Relaxed structures: SnGe4SiN8

One point defect at a time was put into SnGe4SiN8: H interstitial; Cu interstitial. The perfect cell has 28 atoms. Its lattice was held, and the atoms relaxed.

SnGe4SiN8 (Pm), relaxed in PBEsol (GPAW):
{"group": "Pm", "cell": {"a": 8.087, "b": 3.116, "c": 8.174, "beta": 119.52}, "sites": [["Ge", "1a", 0.7673, 0, 0.5959], ["Ge", "1a", 0.8409, 0, 0.2407], ["Ge", "1b", 0.1643, 0.5, 0.7482], ["Ge", "1b", 0.5941, 0.5, 0.8317], ["N", "1a", 0.0243, 0, 0.6763], ["N", "1a", 0.299, 0, 0.3562], ["N", "1a", 0.6678, 0, 0.9783], ["N", "1a", 0.6792, 0, 0.3406], ["N", "1b", 0.3023, 0.5, 0.0031], ["N", "1b", 0.335, 0.5, 0.6612], ["N", "1b", 0.7041, 0.5, 0.6769], ["N", "1b", 0.9871, 0.5, 0.3041], ["Si", "1b", 0.2373, 0.5, 0.4178], ["Sn", "1a", 0.3975, 0, 0.169]]}

A neutral H interstitial in SnGe4SiN8 (Pm), 28-atom cell, relaxed in PBEsol (GPAW):
29
Lattice="0 -6.2329 0 4.0598 0 7.113 -8.0874 3.1165 -0.0003" pbc="T T T"
N -5.672 -3.192 0.135
N -3.248 -1.626 0.072
N -5.659 -0.02 0.14
Ge -5.321 -1.609 1.101
Ge -5.476 1.513 1.165
Ge -2.317 -4.725 1.612
Ge -2.381 -1.617 1.73
N -1.397 -3.158 2.015
N -1.399 -0.068 2.007
N 1.194 -4.718 2.257
N -4.019 1.515 2.332
N 1.189 -1.609 2.396
N -4.051 -1.588 2.464
Ge 0.304 -0.03 2.716
Ge 0.29 -3.183 2.779
Si -4.199 1.517 4.073
Si -4.192 -1.596 4.166
H -0.004 -4.977 4.642
N -0.033 -3.281 4.615
N -4.884 -3.157 4.575
N -4.888 -0.039 4.592
N -0.036 0.174 4.611
N -2.565 -1.604 4.849
N -2.609 1.517 4.816
Ge -1.732 -3.175 5.383
Ge -1.789 -0.031 5.407
Sn 1.586 -3.049 5.869
Sn 1.633 -0.198 5.898
N 1.478 -4.735 6.922

A neutral Cu interstitial in SnGe4SiN8 (Pm), 28-atom cell, relaxed in PBEsol (GPAW):
29
Lattice="0 -6.2329 0 4.0598 0 7.113 -8.0874 3.1165 -0.0003" pbc="T T T"
N -5.366 -3.054 0.084
N -1.816 -1.516 0.067
N -5.367 0.031 0.084
Ge -5.493 -1.511 1.143
Ge -5.459 1.605 1.124
Ge -2.387 -4.63 1.777
Ge -2.345 -1.515 1.849
N 0.912 -1.51 1.979
N 1.012 -4.627 2.138
N -4.106 -1.512 2.366
N -4.118 1.606 2.403
N -1.608 -3.103 2.475
N -1.608 0.074 2.471
Ge 0.219 -3.086 2.826
Ge 0.218 0.066 2.825
Si -4.338 -1.511 4.105
Si -4.368 1.606 4.128
N -5.117 -3.059 4.502
N -5.117 0.037 4.5
N -0.077 -3.078 4.649
N -0.08 0.105 4.647
N -2.783 -1.51 4.961
N -2.887 1.606 5.185
Ge -1.796 -3.055 5.336
Ge -1.797 0.035 5.337
Sn 1.476 -3.007 5.953
Sn 1.472 -0.024 5.952
Cu -3.884 1.604 7.035
N 1.71 -4.631 7.074
